Relaxed structures: FeAg3C6N6

In FeAg3C6N6, one C atom in 12 was replaced by B, Si or P. All runs used one cell of 32 atoms, in which the atoms and the lattice relaxed.

FeAg3C6N6 (P-31m), spin-polarized, relaxed in PBEsol:
{"group": "P-31m", "cell": {"a": 6.729, "c": 7.303}, "sites": [["Ag", "3f", 0, 0.5, 0], ["C", "6k", 0, 0.2182, 0.658], ["Fe", "1b", 0, 0, 0.5], ["N", "6k", 0, 0.3421, 0.7701]]}

B substituting for C in FeAg3C6N6 (P-31m), 1 in 12, spin-polarized, relaxed in PBEsol:
32
Lattice="6.9265 0 0.1049 -3.4633 5.8599 -0.0525 0.2115 0 14.2634" pbc="T T T"
Ag 2.008 2.694 0.138
Ag -1.456 3.166 0.085
N 1.618 0 1.02
B 0.551 0 1.742
N -0.848 2.206 1.748
N 2.616 3.654 1.801
C -0.363 1.362 2.413
C 3.1 4.498 2.465
Fe 0.169 0 3.621
C 5.491 0 4.556
C 0.704 1.253 4.873
C 4.168 4.607 4.926
N 4.549 0 5.248
N 1.027 1.99 5.72
N 4.49 3.87 5.773
Ag 3.529 0 6.97
Ag 1.655 2.949 7.35
Ag 5.119 2.911 7.402
N 2.479 0 8.667
N 2.398 3.885 8.941
N 5.861 1.975 8.993
C 1.68 0 9.522
C -0.556 1.263 9.662
C 2.907 4.597 9.715
Fe 0.278 0 10.759
C -2.384 4.582 11.801
C 1.079 1.277 11.853
C 5.79 0 12.073
N 1.541 2.024 12.63
N -1.922 3.836 12.577
N 4.956 0 12.892
Ag 3.384 0 14.094

P substituting for C in FeAg3C6N6 (P-31m), 1 in 12, spin-polarized, relaxed in PBEsol:
32
Lattice="6.7065 0 -0.1028 -3.3532 5.8039 0.0514 -0.1982 0 14.832" pbc="T T T"
N 2.389 0 1.386
N 5.455 1.997 1.674
N 2.101 3.806 1.725
C 5.842 1.28 2.512
P 1.493 0 2.569
C 2.489 4.524 2.563
Fe 6.545 0 3.688
C 4.998 0 4.704
C 0.429 1.273 5.022
C 3.782 4.531 4.97
N 4.113 0 5.466
N 4.129 3.805 5.816
N 0.775 1.999 5.868
Ag 3.188 0 7.245
Ag 1.417 2.917 7.513
Ag 4.77 2.886 7.461
N 2.256 0 9.01
N 2.129 3.821 9.134
N -1.224 1.983 9.185
C 1.474 0 9.88
C 2.613 4.538 9.919
C -0.74 1.266 9.97
Fe 0.046 0 11.093
C 5.287 0 12.143
C 0.772 1.28 12.248
C -2.581 4.524 12.299
N 4.43 0 12.936
N 1.154 2.005 13.081
N -2.199 3.799 13.133
Ag 3.282 0 14.561
Ag 1.52 2.939 14.801
Ag -1.833 2.865 14.853
